Relaxed structures: Ti2Pd2Au2InAl

In Ti2Pd2Au2InAl, every Au atom was replaced by Ni, Cu or Zn. Each began in the structure of Ti2Pd2Au2InAl, and the atoms and the lattice relaxed within its symmetry.

Ti2Pd2Au2InAl (P-4m2), relaxed in BEEF-vdW (VASP):
{"group": "P-4m2", "cell": {"a": 4.48, "c": 6.811}, "sites": [["Al", "1d", 0, 0, 0.5], ["Au", "2g", 0, 0.5, 0.734], ["In", "1b", 0.5, 0.5, 0], ["Pd", "2g", 0, 0.5, 0.2751], ["Ti", "1a", 0, 0, 0], ["Ti", "1c", 0.5, 0.5, 0.5]]}

Ti2Pd2Au2InAl (P-4m2), relaxed in HSE06 (our DFT code):
{"group": "P-4m2", "cell": {"a": 4.44, "c": 6.657}, "sites": [["Al", "1d", 0, 0, 0.5], ["Au", "2g", 0, 0.5, 0.7363], ["In", "1b", 0.5, 0.5, 0], ["Pd", "2g", 0, 0.5, 0.2765], ["Ti", "1a", 0, 0, 0], ["Ti", "1c", 0.5, 0.5, 0.5]]}

Ti2Pd2Ni2InAl (P-4m2), relaxed in BEEF-vdW (VASP):
{"group": "P-4m2", "cell": {"a": 4.341, "c": 6.404}, "sites": [["Al", "1d", 0, 0, 0.5], ["In", "1b", 0.5, 0.5, 0], ["Ni", "2g", 0, 0.5, 0.7289], ["Pd", "2g", 0, 0.5, 0.2707], ["Ti", "1a", 0, 0, 0], ["Ti", "1c", 0.5, 0.5, 0.5]]}

Ti2Pd2Ni2InAl (P-4m2), relaxed in HSE06 (our DFT code):
{"group": "P-4m2", "cell": {"a": 4.295, "c": 6.289}, "sites": [["Al", "1d", 0, 0, 0.5], ["In", "1b", 0.5, 0.5, 0], ["Ni", "2g", 0, 0.5, 0.7289], ["Pd", "2g", 0, 0.5, 0.2689], ["Ti", "1a", 0, 0, 0], ["Ti", "1c", 0.5, 0.5, 0.5]]}

Ti2Pd2Cu2InAl (P-4m2), relaxed in PBEsol (our DFT code):
{"group": "P-4m2", "cell": {"a": 4.324, "c": 6.3}, "sites": [["Al", "1d", 0, 0, 0.5], ["Cu", "2g", 0, 0.5, 0.733], ["In", "1b", 0.5, 0.5, 0], ["Pd", "2g", 0, 0.5, 0.2701], ["Ti", "1a", 0, 0, 0], ["Ti", "1c", 0.5, 0.5, 0.5]]}

Ti2Pd2Cu2InAl (P-4m2), relaxed in BEEF-vdW (VASP):
{"group": "P-4m2", "cell": {"a": 4.4, "c": 6.428}, "sites": [["Al", "1d", 0, 0, 0.5], ["Cu", "2g", 0, 0.5, 0.7328], ["In", "1b", 0.5, 0.5, 0], ["Pd", "2g", 0, 0.5, 0.2711], ["Ti", "1a", 0, 0, 0], ["Ti", "1c", 0.5, 0.5, 0.5]]}

Ti2Pd2Cu2InAl (P-4m2), relaxed in HSE06 (our DFT code):
{"group": "P-4m2", "cell": {"a": 4.347, "c": 6.354}, "sites": [["Al", "1d", 0, 0, 0.5], ["Cu", "2g", 0, 0.5, 0.7338], ["In", "1b", 0.5, 0.5, 0], ["Pd", "2g", 0, 0.5, 0.2694], ["Ti", "1a", 0, 0, 0], ["Ti", "1c", 0.5, 0.5, 0.5]]}

Ti2Pd2Zn2InAl (P-4m2), relaxed in PBEsol (our DFT code):
{"group": "P-4m2", "cell": {"a": 4.389, "c": 6.373}, "sites": [["Al", "1d", 0, 0, 0.5], ["In", "1b", 0.5, 0.5, 0], ["Pd", "2g", 0, 0.5, 0.2776], ["Ti", "1a", 0, 0, 0], ["Ti", "1c", 0.5, 0.5, 0.5], ["Zn", "2g", 0, 0.5, 0.7384]]}

Ti2Pd2Zn2InAl (P-4m2), relaxed in BEEF-vdW (VASP):
{"group": "P-4m2", "cell": {"a": 4.469, "c": 6.507}, "sites": [["Al", "1d", 0, 0, 0.5], ["In", "1b", 0.5, 0.5, 0], ["Pd", "2g", 0, 0.5, 0.2782], ["Ti", "1a", 0, 0, 0], ["Ti", "1c", 0.5, 0.5, 0.5], ["Zn", "2g", 0, 0.5, 0.7383]]}

Ti2Pd2Zn2InAl (P-4m2), relaxed in HSE06 (our DFT code):
{"group": "P-4m2", "cell": {"a": 4.405, "c": 6.466}, "sites": [["Al", "1d", 0, 0, 0.5], ["In", "1b", 0.5, 0.5, 0], ["Pd", "2g", 0, 0.5, 0.279], ["Ti", "1a", 0, 0, 0], ["Ti", "1c", 0.5, 0.5, 0.5], ["Zn", "2g", 0, 0.5, 0.7391]]}

Ti2Pd2Ni2InAl (P-4m2), held on the lattice of Ti2Pd2Au2InAl, relaxed in r2SCAN (our DFT code):
{"group": "P-4m2", "cell": {"a": 4.425, "c": 6.719}, "sites": [["Al", "1d", 0, 0, 0.5], ["In", "1b", 0.5, 0.5, 0], ["Ni", "2g", 0, 0.5, 0.7191], ["Pd", "2g", 0, 0.5, 0.2734], ["Ti", "1a", 0, 0, 0], ["Ti", "1c", 0.5, 0.5, 0.5]]}

Ti2Pd2Ni2InAl (P-4m2), held on the lattice of Ti2Pd2Au2InAl, relaxed in PBEsol (our DFT code):
{"group": "P-4m2", "cell": {"a": 4.392, "c": 6.699}, "sites": [["Al", "1d", 0, 0, 0.5], ["In", "1b", 0.5, 0.5, 0], ["Ni", "2g", 0, 0.5, 0.7187], ["Pd", "2g", 0, 0.5, 0.2721], ["Ti", "1a", 0, 0, 0], ["Ti", "1c", 0.5, 0.5, 0.5]]}

Ti2Pd2Ni2InAl (P-4m2), held on the lattice of Ti2Pd2Au2InAl, relaxed in BEEF-vdW (VASP):
{"group": "P-4m2", "cell": {"a": 4.481, "c": 6.81}, "sites": [["Al", "1d", 0, 0, 0.5], ["In", "1b", 0.5, 0.5, 0], ["Ni", "2g", 0, 0.5, 0.7176], ["Pd", "2g", 0, 0.5, 0.2734], ["Ti", "1a", 0, 0, 0], ["Ti", "1c", 0.5, 0.5, 0.5]]}

Ti2Pd2Ni2InAl (P-4m2), held on the lattice of Ti2Pd2Au2InAl, relaxed in HSE06 (our DFT code):
{"group": "P-4m2", "cell": {"a": 4.44, "c": 6.657}, "sites": [["Al", "1d", 0, 0, 0.5], ["In", "1b", 0.5, 0.5, 0], ["Ni", "2g", 0, 0.5, 0.7157], ["Pd", "2g", 0, 0.5, 0.2701], ["Ti", "1a", 0, 0, 0], ["Ti", "1c", 0.5, 0.5, 0.5]]}
